Magnetic moments of PrNiB4 (I4/mmm)

The starting structure is Materials Project mp-861608.

VASP relaxed the atoms and the lattice in PBE, with PBE PAW potentials (B, Ni_pv, Pr_3), a 520 eV cutoff, Gaussian smearing of 0.1 eV and 5×5×5 k-points along the computed cell's own vectors. The spins are collinear and spin–orbit coupling is left out, so no moment has an orbital part. An atom's moment is the part within a sphere round it, so the atoms' moments needn't add up to the cell's.

Computing times, on virtual CPUs of a shared Intel Xeon server
Method | k-points | Work | Runs | Total CPU time
PBE (VASP) | 5×5×5 | 1 cell of 24 atoms, relaxed | 4 | 90 min
A total includes any relaxation, mostly from another method's geometry, and further runs for band edges, spin states, other properties or references, whose cells and meshes can differ.

The 4f electrons of Pr are frozen in the core, as in Pr³⁺, so no computed moment includes theirs. By Hund's rules the free ion has 3.2 μB, from spin and orbit together, and a crystal's field can lower that. The PBE formation energy is against the pure elements, each relaxed by the same method, and has no fitted corrections. In a test on known compounds, such values lay typically 0.05 eV per atom from measured enthalpies, and over 0.18 in one case of ten. It doesn't show whether the crystal is stable against other compounds.

The crystal is tetragonal (I4/mmm). Its 24-atom cell in POSCAR format:
PrNiB4
1.0
-3.8539 3.8539 4.3311
3.8539 -3.8539 4.3311
3.8539 3.8539 -4.3311
B Ni Pr
16 4 4
Direct
0.1126 0.2762 0.3887
0.8874 0.7238 0.6113
0.8874 0.2762 0.1636
0.1126 0.7238 0.8364
0.7238 0.8874 0.6113
0.2762 0.1126 0.3887
0.7238 0.1126 0.8364
0.2762 0.8874 0.1636
0.4161 0.4161 0.5294
0.8867 0.8867 0.4706
0.5839 0.1133 0
0.1133 0.5839 0
0.5839 0.5839 0.4706
0.1133 0.1133 0.5294
0.8867 0.4161 0
0.4161 0.8867 0
0.5 0.272 0.772
0.5 0.728 0.228
0.728 0.5 0.228
0.272 0.5 0.772
0.2057 0.2057 0
0.7943 0.7943 0
0.75 0.25 0.5
0.25 0.75 0.5

Spin moments in μB, without the 4f electrons of Pr, in the same order of atoms:
PBE: 0.00 0.00 0.00 0.00 0.00 0.00 0.00 0.00 0.00 0.00 0.00 0.00 0.00 0.00 0.00 0.00 0.00 0.00 0.00 0.00 0.00 0.00 0.00 0.00

Property | Method and value
Net spin moment of the 24-atom cell, without the 4f electrons of Pr | PBE gives 0.00 μB
Formation energy | PBE gives −0.514 eV/atom
Volume | PBE gives 10.72 Å³ per atom

In PBE the state given has no atom with a moment of 0.1 μB or more, and no gap or one of under 0.1 eV. Its spins started with sizes of 1.5 μB on Ni. The crystal was first relaxed from a start with parallel spins, and two other patterns of signs were then tried at that geometry. Both ended with much the same moments as the first. An order that wasn't tried may lie lower. The relaxation kept the symmetry of the atoms and their starting spins. Any distortions of under 0.02 Å were then averaged out.